Relaxed structures: ScTaO4

In ScTaO4, one Sc atom in 4 was replaced by Zr, La or Hf. All runs used one cell of 24 atoms, in which the atoms and the lattice relaxed.

Zr substituting for Sc in ScTaO4 (Pnc2), 1 in 4, relaxed in PBEsol:
24
Lattice="-0.0001 4.757 5.1586 0.0001 4.735 -5.1385 -5.7037 -4.746 -0.0102" pbc="T T T"
Ta -5.215 1.178 -4.041
Ta -2.373 3.536 -3.995
O -3.671 0.034 -3.239
O -0.814 4.696 -3.232
O -4.92 2.203 -2.391
O -2.062 2.529 -2.387
Sc -3.285 1.151 -1.465
Sc -0.425 3.556 -1.462
O -2.053 -0.18 -0.532
O -4.91 0.169 -0.529
O -2.062 4.584 -0.536
O -3.671 -2.413 0.296
O -3.677 2.342 0.278
O -0.814 2.416 0.309
O -0.83 7.154 0.289
Ta -5.179 1.189 1.108
Ta -2.374 3.577 1.072
O -3.677 0.036 1.937
O -0.83 4.716 1.946
O -4.91 2.209 2.744
O -2.053 2.558 2.748
Sc -3.285 1.227 3.68
Zr -0.433 3.567 3.687
O -4.921 0.175 4.606

La substituting for Sc in ScTaO4 (Pnc2), 1 in 4, relaxed in PBEsol:
24
Lattice="-0.0001 4.9679 5.3071 0.0001 4.8061 -5.1573 -5.6753 -4.887 -0.075" pbc="T T T"
Ta -5.29 1.158 -4.09
Ta -2.484 3.566 -3.976
O -3.605 -0.061 -3.249
O -0.777 4.759 -3.205
O -4.709 2.089 -2.554
O -2.056 2.616 -2.334
Sc -3.231 1.13 -1.458
Sc -0.41 3.642 -1.437
O -4.927 0.242 -0.521
O -2.056 4.669 -0.539
O -2.082 -0.147 -0.382
O -4.709 5.195 -0.319
O -3.606 -2.429 0.225
O -3.711 2.437 0.243
O -0.777 2.525 0.331
O -0.884 7.363 0.586
Ta -5.248 1.239 1.142
Ta -2.484 3.718 1.103
O -0.884 4.889 1.848
O -3.711 0.042 2.04
O -2.082 2.625 2.666
O -4.927 2.236 2.805
Sc -3.231 1.348 3.742
La -0.223 3.723 3.795

Hf substituting for Sc in ScTaO4 (Pnc2), 1 in 4, relaxed in PBEsol:
24
Lattice="-0.0001 4.7391 5.1476 0.0001 4.7353 -5.1442 -5.7067 -4.7372 -0.0018" pbc="T T T"
Ta -5.211 1.183 -4.041
Ta -2.369 3.54 -3.998
O -3.675 0.041 -3.24
O -0.813 4.695 -3.237
O -4.933 2.211 -2.384
O -2.062 2.525 -2.397
Sc -3.291 1.154 -1.466
Sc -0.426 3.552 -1.467
O -2.055 -0.181 -0.536
O -4.91 0.166 -0.531
O -2.062 4.58 -0.537
O -3.675 -2.411 0.303
O -3.678 2.335 0.28
O -0.813 2.41 0.303
O -0.817 7.145 0.263
Ta -5.182 1.185 1.105
Ta -2.369 3.565 1.064
O -3.678 0.035 1.93
O -0.817 4.699 1.95
O -4.911 2.203 2.741
O -2.055 2.551 2.746
Sc -3.291 1.216 3.676
Hf -0.452 3.554 3.679
O -4.933 0.159 4.594
